Ru4Ga (I4/m)

Ru4Ga was built from Fe4Ga (I4/m) by replacing Fe by Ru.

How was it computed?
We optimised the atoms and lattice with plane-wave PBEsol in GPAW, keeping the symmetry.

Computing times, on virtual CPUs of a shared Intel Xeon server
Method | k-points | One run
PBEsol (GPAW) | 11×11×11 | 2.3 min on 4 CPUs
r2SCAN (VASP) | 11×11×11 | not given
PBEsol+DMFT (w2dynamics) | 12×12×12 | not given
One run is the wall time to compute the 5-atom cell from scratch, at fixed geometry with those k-points, plus any analysis of its bands, orbitals and charges, which differs between methods. DMFT's k-points and times are for primitive cells, which can have fewer atoms, and one run covers its bands and all the iterations of its loop.

The density of states is a broadened average over interpolated bands, and can be 20% or more from the value at the Fermi level itself.

Where are the atoms?
The crystal is tetragonal (I4/m). Its primitive cell in JSON:
{"lattice_angstrom": [[-2.9958, 2.9958, 1.8809], [2.9958, -2.9958, 1.8809], [2.9958, 2.9958, -1.8809]], "species": ["Ru", "Ru", "Ru", "Ru", "Ga"], "fractional": [[0.1949, 0.4004, 0.5953], [0.8051, 0.5996, 0.4047], [0.5996, 0.1949, 0.7944], [0.4004, 0.8051, 0.2056], [0.0, 0.0, 0.0]]}

What does the calculation predict?
Property | PBEsol
Formation energy (eV/atom) | 0.020
Volume per atom (Å³) | 13.51
Density of states at E_F (states/eV per atom) | 1.21

It has no band gap in PBEsol, and the states at the Fermi level are mainly Ru d. The machine-learned potential MACE-MPA-0 has no result, as it relaxes the parent to another structure. Dynamical mean-field theory (PBEsol+DMFT in w2dynamics; U = 4.7 eV and J = 0.62 eV on Ru d) describes the paramagnet at 600 K. Such results depend on U and J. The paramagnet is a Fermi liquid. It has a mass enhancement of 1.3 and no large unscreened d moment.